Relaxed structures: Zr2Al3

In Zr2Al3, one Al atom in 18 (10-fold site) was replaced by Ni, In or Sn. All runs used one cell of 30 atoms, in which the atoms and the lattice relaxed.

Zr2Al3 (Fdd2), relaxed in HSE06:
{"group": "Fdd2", "cell": {"a": 9.591, "b": 13.898, "c": 5.561}, "sites": [["Al", "8a", 0, 0, 0.137], ["Al", "16b", 0.0688, 0.1151, 0.5086], ["Zr", "16b", 0.0678, 0.1974, 0.0009]]}

Ni substituting for Al (10-fold site) in Zr2Al3 (Fdd2), 1 in 18, relaxed in r2SCAN:
30
Lattice="4.8209 -6.9813 0 4.7447 6.9287 0 4.7828 -0.0263 8.3195" pbc="T T T"
Zr 4.136 -4.239 0.008
Zr 5.429 4.186 0.008
Al 7.193 -3.517 0.646
Al 3.06 -1.88 1.347
Al 6.506 1.827 1.347
Zr 7.874 -0.773 1.411
Zr 1.692 0.721 1.411
Al 4.783 -0.026 1.994
Zr 5.478 -2.756 2.808
Al 8.895 1.545 2.777
Zr 4.088 2.703 2.808
Al 5.415 5.331 2.777
Al 7.155 3.438 3.391
Al 6.479 -5.231 4.123
Al 7.908 -1.803 4.123
Zr 3.09 -0.753 4.173
Zr 6.476 0.7 4.173
Ni 9.566 -0.053 4.48
Al 8.912 -5.384 5.527
Al 5.475 -1.65 5.527
Zr 10.234 -2.763 5.556
Zr 8.897 2.658 5.556
Al 7.193 -3.517 6.102
Zr 7.932 -0.712 6.858
Zr 11.199 0.607 6.858
Al 6.496 1.858 6.91
Al 7.815 5.018 6.91
Al 4.783 -0.026 7.523
Al 10.246 -1.69 8.315
Al 8.885 1.585 8.315

Ni substituting for Al (10-fold site) in Zr2Al3 (Fdd2), 1 in 18, relaxed in PBEsol:
30
Lattice="4.8056 -6.9226 0 4.7164 6.8613 0 4.761 -0.0307 8.2789" pbc="T T T"
Zr 4.141 -4.21 0.008
Zr 5.381 4.148 0.008
Al 7.164 -3.492 0.691
Al 3.037 -1.881 1.324
Al 6.485 1.819 1.324
Zr 7.827 -0.773 1.4
Zr 1.695 0.711 1.4
Al 4.761 -0.031 2.02
Al 8.859 1.516 2.747
Al 5.379 5.284 2.747
Zr 5.429 -2.733 2.789
Zr 4.093 2.671 2.789
Al 7.119 3.4 3.413
Al 6.473 -5.166 4.088
Al 7.855 -1.818 4.088
Zr 3.06 -0.75 4.154
Zr 6.462 0.688 4.154
Ni 9.522 -0.061 4.477
Al 8.887 -5.346 5.491
Zr 10.172 -2.728 5.523
Al 5.44 -1.638 5.491
Zr 8.872 2.605 5.523
Al 7.164 -3.492 6.124
Zr 7.894 -0.705 6.803
Zr 11.15 0.582 6.803
Al 6.475 1.861 6.868
Al 7.764 4.939 6.868
Al 4.761 -0.031 7.508
Al 10.194 -1.674 8.27
Al 8.85 1.551 8.27

Ni substituting for Al (10-fold site) in Zr2Al3 (Fdd2), 1 in 18, relaxed in HSE06:
30
Lattice="4.8258 -6.9615 0 4.7404 6.9027 0 4.7831 -0.0294 8.3148" pbc="T T T"
Al 7.196 -3.51 0.662
Al 3.056 -1.89 1.347
Al 6.51 1.831 1.347
Zr 7.873 -0.777 1.411
Zr 1.693 0.718 1.411
Al 4.783 -0.029 2.003
Zr 5.474 -2.745 2.801
Al 8.894 1.533 2.773
Zr 4.092 2.686 2.801
Al 5.413 5.311 2.773
Al 7.153 3.422 3.422
Al 6.479 -5.22 4.123
Al 7.913 -1.801 4.123
Zr 3.092 -0.752 4.16
Zr 6.474 0.693 4.16
Ni 9.566 -0.059 4.448
Al 8.913 -5.381 5.522
Al 5.479 -1.639 5.522
Zr 10.227 -2.763 5.554
Zr 8.905 2.646 5.554
Al 7.196 -3.51 6.118
Zr 7.928 -0.717 6.852
Zr 11.205 0.599 6.852
Al 6.497 1.851 6.899
Al 7.81 4.993 6.899
Al 4.783 -0.029 7.541
Zr 8.932 -4.26 8.314
Al 10.249 -1.685 8.308
Al 8.884 1.568 8.308
Zr 10.201 4.143 8.314

In substituting for Al (10-fold site) in Zr2Al3 (Fdd2), 1 in 18, relaxed in r2SCAN:
30
Lattice="4.8163 -7.0119 0 4.8039 7.0034 0 4.8101 -0.0043 8.3682" pbc="T T T"
Al 7.218 -3.51 0.601
Al 3.066 -1.903 1.358
Zr 7.883 -0.733 1.409
Zr 1.737 0.724 1.409
Al 6.555 1.895 1.358
Al 4.81 -0.004 1.976
Al 8.943 1.684 2.705
Al 5.481 5.311 2.705
Zr 5.455 -2.747 2.779
Zr 4.165 2.738 2.779
Al 7.212 3.497 3.433
Al 6.59 -5.05 4.134
Al 7.846 -1.97 4.134
Zr 3.09 -0.732 4.172
Zr 6.53 0.723 4.172
In 9.62 -0.009 4.762
Al 8.955 -5.403 5.541
Al 5.481 -1.617 5.541
Zr 10.287 -2.827 5.593
Zr 8.954 2.81 5.593
Al 7.218 -3.51 6.232
Al 6.559 1.851 6.93
Al 7.866 5.144 6.93
Zr 7.849 -0.767 7.013
Zr 11.391 0.75 7.013
Al 4.81 -0.004 7.6
Al 10.292 -1.63 8.319
Al 8.948 1.613 8.319
Zr 8.979 -4.247 8.357
Zr 10.262 4.23 8.357

In substituting for Al (10-fold site) in Zr2Al3 (Fdd2), 1 in 18, relaxed in PBEsol:
30
Lattice="4.7916 -6.95 0 4.7845 6.9452 0 4.7881 -0.0024 8.3275" pbc="T T T"
Al 7.184 -3.477 0.635
Al 3.041 -1.898 1.339
Al 6.535 1.893 1.339
Zr 7.827 -0.728 1.399
Zr 1.749 0.723 1.399
Al 4.788 -0.002 2.003
Al 8.914 1.655 2.68
Al 5.447 5.285 2.68
Zr 5.413 -2.722 2.763
Zr 4.163 2.717 2.763
Al 7.18 3.47 3.446
Al 6.567 -4.997 4.1
Al 7.801 -1.958 4.1
Zr 3.055 -0.727 4.146
Zr 6.521 0.722 4.146
In 9.576 -0.005 4.77
Al 8.924 -5.373 5.503
Al 5.444 -1.581 5.503
Zr 10.221 -2.799 5.56
Zr 8.932 2.789 5.56
Al 7.184 -3.477 6.224
Al 6.539 1.852 6.886
Al 7.822 5.088 6.886
Zr 7.795 -0.758 6.974
Zr 11.357 0.748 6.974
Al 4.788 -0.002 7.604
Zr 8.95 -4.205 8.31
Al 10.233 -1.597 8.268
Al 8.919 1.587 8.268
Zr 10.202 4.195 8.31

In substituting for Al (10-fold site) in Zr2Al3 (Fdd2), 1 in 18, relaxed in HSE06:
30
Lattice="4.8155 -6.9897 0 4.8027 6.9809 0 4.8091 -0.0044 8.3612" pbc="T T T"
Al 7.217 -3.499 0.622
Al 3.064 -1.904 1.352
Zr 7.874 -0.732 1.406
Zr 1.744 0.724 1.406
Al 6.554 1.895 1.352
Al 4.809 -0.004 1.995
Al 8.94 1.675 2.696
Al 5.481 5.298 2.696
Zr 5.445 -2.737 2.772
Zr 4.173 2.728 2.772
Al 7.21 3.486 3.451
Al 6.591 -5.025 4.126
Al 7.843 -1.974 4.126
Zr 3.081 -0.73 4.163
Zr 6.537 0.722 4.163
In 9.618 -0.009 4.764
Al 8.955 -5.397 5.534
Al 5.478 -1.602 5.534
Zr 10.276 -2.819 5.584
Zr 8.961 2.802 5.584
Al 7.217 -3.499 6.245
Al 6.558 1.853 6.921
Al 7.863 5.12 6.921
Zr 7.839 -0.764 7
Zr 11.397 0.747 7
Al 4.809 -0.004 7.618
Zr 8.985 -4.234 8.344
Al 10.288 -1.616 8.308
Al 8.948 1.598 8.308
Zr 10.251 4.216 8.344

Sn substituting for Al (10-fold site) in Zr2Al3 (Fdd2), 1 in 18, relaxed in r2SCAN:
30
Lattice="4.8084 -6.9932 0 4.8082 6.993 0 4.8083 -0.0001 8.3784" pbc="T T T"
Al 7.212 -3.497 0.615
Al 3.063 -1.897 1.358
Zr 7.871 -0.726 1.401
Zr 1.746 0.725 1.401
Al 6.553 1.897 1.358
Al 4.808 0 1.999
Al 8.945 1.686 2.696
Al 5.479 5.307 2.696
Zr 5.441 -2.741 2.781
Zr 4.175 2.741 2.781
Al 7.212 3.496 3.441
Al 6.598 -5.014 4.126
Al 7.827 -1.98 4.126
Zr 3.064 -0.729 4.179
Zr 6.553 0.729 4.179
Sn 9.617 0 4.801
Al 8.955 -5.389 5.544
Al 5.47 -1.605 5.544
Zr 10.274 -2.8 5.592
Zr 8.959 2.799 5.592
Al 7.212 -3.497 6.247
Al 6.558 1.863 6.94
Al 7.867 5.13 6.94
Zr 7.836 -0.761 7.022
Zr 11.397 0.76 7.022
Al 4.808 0 7.612
Al 10.282 -1.612 8.335
Al 8.952 1.611 8.335
Zr 8.973 -4.232 8.365
Zr 10.26 4.232 8.365

Sn substituting for Al (10-fold site) in Zr2Al3 (Fdd2), 1 in 18, relaxed in PBEsol:
30
Lattice="4.7818 -6.9299 0 4.789 6.9349 0 4.7854 0.0025 8.3415" pbc="T T T"
Al 7.176 -3.462 0.651
Al 3.038 -1.892 1.34
Al 6.533 1.897 1.34
Zr 7.811 -0.718 1.388
Zr 1.759 0.723 1.388
Al 4.785 0.002 2.028
Al 8.917 1.651 2.674
Al 5.443 5.289 2.674
Zr 5.397 -2.717 2.766
Zr 4.174 2.722 2.766
Al 7.18 3.47 3.453
Al 6.572 -4.961 4.092
Al 7.781 -1.964 4.092
Zr 3.027 -0.724 4.155
Zr 6.544 0.729 4.155
Sn 9.571 0.005 4.826
Al 8.922 -5.357 5.506
Al 5.431 -1.568 5.506
Zr 10.206 -2.769 5.561
Zr 8.936 2.779 5.561
Al 7.176 -3.462 6.241
Al 6.537 1.867 6.899
Al 7.823 5.073 6.899
Zr 7.778 -0.751 6.99
Zr 11.363 0.761 6.99
Al 4.785 0.002 7.617
Zr 8.942 -4.189 8.322
Al 10.22 -1.578 8.287
Al 8.921 1.587 8.287
Zr 10.199 4.199 8.322

Sn substituting for Al (10-fold site) in Zr2Al3 (Fdd2), 1 in 18, relaxed in HSE06:
30
Lattice="4.8056 -6.9679 0 4.8069 6.9688 0 4.8062 0.0005 8.3718" pbc="T T T"
Al 7.209 -3.483 0.638
Al 3.061 -1.897 1.352
Zr 7.857 -0.723 1.395
Zr 1.755 0.724 1.395
Al 6.552 1.898 1.352
Al 4.806 0 2.022
Al 8.943 1.673 2.688
Al 5.477 5.297 2.688
Zr 5.429 -2.731 2.775
Zr 4.184 2.731 2.775
Al 7.21 3.485 3.459
Al 6.597 -4.988 4.116
Al 7.821 -1.979 4.116
Zr 3.05 -0.728 4.172
Zr 6.563 0.729 4.172
Sn 9.612 0.001 4.81
Al 8.953 -5.38 5.535
Al 5.465 -1.587 5.535
Zr 10.259 -2.787 5.582
Zr 8.966 2.789 5.582
Al 7.209 -3.483 6.26
Al 6.557 1.867 6.93
Al 7.863 5.102 6.93
Zr 7.823 -0.756 7.01
Zr 11.402 0.758 7.01
Al 4.806 0 7.63
Al 10.274 -1.595 8.324
Al 8.951 1.596 8.324
Zr 8.978 -4.217 8.353
Zr 10.247 4.218 8.353
